Relaxed structures: InAl4PSb4

Films of InAl4PSb4 with (100) faces were cut to different thicknesses. Each has the bulk's composition, and bare surfaces. Indices refer to the conventional cell of the ordered crystal (I-4). The in-plane lattice was held at the bulk's, and all atoms relaxed.

The (100) surface of InAl4PSb4 (I-4), 4.8 Å film, relaxed in r2SCAN:
10
Lattice="6.102 0 0 0 9.6307 0 0 0 17.1004" pbc="T T F"
Sb 5.275 3.893 6.635
Sb 1.246 6.115 6.703
Al 2.969 8.054 7.933
Al 5.819 7.548 8.468
P 1.246 0 8.55
Al 5.819 2.082 8.632
In 3.221 4.815 8.55
Al 2.969 1.576 9.167
Sb 1.246 3.515 10.398
Sb 5.275 5.738 10.466

The (100) surface of InAl4PSb4 (I-4), 4.8 Å film, relaxed in PBEsol:
10
Lattice="6.081 0 0 0 9.5939 0 0 0 17.1004" pbc="T T F"
Sb 5.251 3.921 6.655
Sb 1.254 6.076 6.699
Al 2.967 8.014 7.982
Al 5.81 7.509 8.47
P 1.218 0 8.55
Al 5.81 2.085 8.63
In 3.186 4.797 8.55
Al 2.967 1.58 9.119
Sb 1.254 3.518 10.401
Sb 5.251 5.673 10.445

The (100) surface of InAl4PSb4 (I-4), 9.6 Å film, relaxed in r2SCAN:
20
Lattice="6.102 0 0 0 9.6307 0 0 0 21.8974" pbc="T T F"
Sb 0.743 5.54 6.536
Sb 5.044 3.22 7.203
Al 0.079 7.829 7.93
Al 4.011 0.189 7.962
In 2.87 4.777 8.299
P 1.579 0.01 8.584
Al 0.119 1.875 9.284
Sb 4.282 6.907 9.552
Al 2.694 8.809 10.537
Sb 1.462 3.783 10.635
Sb 4.513 1.032 11.262
Al 5.745 5.637 11.36
Sb 1.231 7.539 12.345
Al 3.17 2.941 12.613
P 4.63 4.805 13.313
In 5.921 0.038 13.599
Al 0.96 4.626 13.935
Al 3.13 6.617 13.967
Sb 1.993 1.595 14.695
Sb 3.794 8.906 15.361

The (100) surface of InAl4PSb4 (I-4), 9.6 Å film, relaxed in PBEsol:
20
Lattice="6.081 0 0 0 9.5939 0 0 0 21.8974" pbc="T T F"
Sb 0.75 5.489 6.583
Sb 5.045 3.226 7.199
Al 0.165 7.708 8.042
Al 4.045 0.172 8.106
In 2.867 4.716 8.317
P 1.557 0.005 8.603
Al 0.1 1.858 9.271
Sb 4.197 6.907 9.537
Sb 1.449 3.751 10.636
Al 2.628 8.805 10.592
Sb 4.49 1.046 11.261
Al 5.669 5.586 11.306
Sb 1.157 7.483 12.36
Al 3.14 2.938 12.627
P 4.598 4.792 13.294
In 5.908 0.081 13.581
Al 1.004 4.625 13.791
Al 3.206 6.683 13.855
Sb 2.005 1.571 14.698
Sb 3.79 8.902 15.315

The (100) surface of InAl4PSb4 (I-4), 14.4 Å film, relaxed in r2SCAN:
30
Lattice="6.102 0 0 0 9.6307 0 0 0 26.6945" pbc="T T F"
Sb 0.795 5.586 6.469
Sb 5.093 3.291 7.092
Al 0.102 7.792 7.94
Al 4.003 0.072 8
In 2.952 4.863 8.252
P 1.573 9.612 8.591
Al 0.133 1.913 9.191
Sb 4.402 6.887 9.679
Sb 1.457 3.853 10.487
Al 2.708 8.778 10.522
Sb 4.468 1.079 11.178
Al 5.91 5.68 11.559
Al 3.153 3.103 12.372
Sb 1.485 7.543 12.488
In 5.943 0 13.347
P 4.545 4.815 13.347
Sb 1.485 2.088 14.206
Al 3.153 6.528 14.322
Al 5.91 3.951 15.135
Sb 4.468 8.552 15.517
Al 2.708 0.853 16.173
Sb 1.457 5.777 16.208
Sb 4.402 2.744 17.015
Al 0.133 7.718 17.504
P 1.573 0.019 18.104
In 2.952 4.768 18.443
Al 4.003 9.559 18.695
Al 0.102 1.838 18.754
Sb 5.093 6.339 19.603
Sb 0.795 4.044 20.226

The (100) surface of InAl4PSb4 (I-4), 14.4 Å film, relaxed in PBEsol:
30
Lattice="6.081 0 0 0 9.5939 0 0 0 26.6945" pbc="T T F"
Sb 0.782 5.515 6.524
Sb 5.06 3.255 7.147
Al 0.154 7.719 8.008
Al 4.063 0.167 8.063
In 2.941 4.832 8.296
P 1.571 0.002 8.566
Al 0.142 1.894 9.225
Sb 4.355 6.882 9.691
Sb 1.449 3.839 10.514
Al 2.658 8.773 10.519
Sb 4.447 1.076 11.186
Al 5.872 5.666 11.551
Al 3.146 3.092 12.39
Sb 1.468 7.516 12.489
In 5.905 0 13.347
P 4.535 4.797 13.347
Sb 1.468 2.078 14.206
Al 3.146 6.502 14.305
Al 5.872 3.928 15.144
Sb 4.447 8.518 15.509
Al 2.658 0.821 16.175
Sb 1.449 5.755 16.18
Sb 4.355 2.712 17.003
Al 0.142 7.7 17.469
P 1.571 9.592 18.128
In 2.941 4.762 18.399
Al 4.063 9.427 18.632
Al 0.154 1.875 18.687
Sb 5.06 6.339 19.548
Sb 0.782 4.079 20.17

The (100) surface of InAl4PSb4 (I-4), 19.2 Å film, relaxed in r2SCAN:
40
Lattice="6.102 0 0 0 9.6307 0 0 0 31.4916" pbc="T T F"
Sb 0.831 5.578 6.466
Sb 5.113 3.297 7.068
Al 0.142 7.774 7.942
Al 4.028 0.047 7.992
In 2.969 4.841 8.262
P 1.597 9.608 8.585
Al 0.144 1.914 9.161
Sb 4.42 6.878 9.663
Sb 1.459 3.833 10.5
Al 2.743 8.774 10.515
Sb 4.491 1.098 11.159
Al 5.903 5.664 11.551
Al 3.14 3.075 12.399
Sb 1.473 7.542 12.451
In 6.014 0.066 13.305
P 4.532 4.8 13.344
Sb 1.58 2.07 14.34
Al 3.15 6.549 14.274
Al 5.911 3.916 15.106
Sb 4.429 8.634 15.359
Sb 1.378 5.812 16.133
Al 2.86 0.899 16.385
Sb 4.631 2.745 17.152
Al 0.099 7.897 17.217
P 1.481 0.016 18.148
In 2.962 4.75 18.186
Sb 4.524 6.904 19.041
Al 0.089 1.74 19.092
Al 2.852 8.782 19.94
Sb 1.44 3.717 20.332
Sb 4.51 0.982 20.992
Al 5.794 5.672 20.976
Sb 1.369 7.568 21.829
Al 3.195 2.901 22.33
P 4.648 4.838 22.906
In 6.02 9.605 23.229
Al 0.977 4.768 23.5
Al 3.193 6.672 23.55
Sb 2.062 1.518 24.424
Sb 3.882 8.868 25.026

The (100) surface of InAl4PSb4 (I-4), 19.2 Å film, relaxed in PBEsol:
40
Lattice="6.081 0 0 0 9.5939 0 0 0 31.4916" pbc="T T F"
Sb 0.83 5.515 6.526
Sb 5.091 3.274 7.115
Al 0.208 7.692 8.027
Al 4.083 0.106 8.081
In 2.966 4.808 8.31
P 1.595 9.59 8.585
Al 0.144 1.895 9.192
Sb 4.372 6.875 9.682
Sb 1.449 3.818 10.525
Al 2.696 8.771 10.538
Sb 4.476 1.1 11.181
Al 5.866 5.65 11.547
Al 3.127 3.066 12.418
Sb 1.455 7.511 12.47
In 5.983 0.068 13.322
P 4.514 4.787 13.343
Sb 1.571 2.063 14.35
Al 3.14 6.523 14.279
Al 5.879 3.902 15.1
Sb 4.406 8.603 15.366
Sb 1.365 5.788 16.125
Al 2.839 0.895 16.391
Sb 4.612 2.734 17.142
Al 0.099 7.868 17.212
P 1.474 0.01 18.148
In 2.943 4.729 18.169
Sb 4.495 6.88 19.022
Al 0.087 1.731 19.073
Al 2.826 8.741 19.944
Sb 1.435 3.697 20.31
Sb 4.489 0.979 20.967
Al 5.736 5.619 20.954
Sb 1.331 7.516 21.81
Al 3.184 2.902 22.299
P 4.635 4.801 22.907
In 6.007 9.582 23.181
Al 1.043 4.691 23.41
Al 3.249 6.699 23.465
Sb 2.051 1.523 24.377
Sb 3.87 8.876 24.966
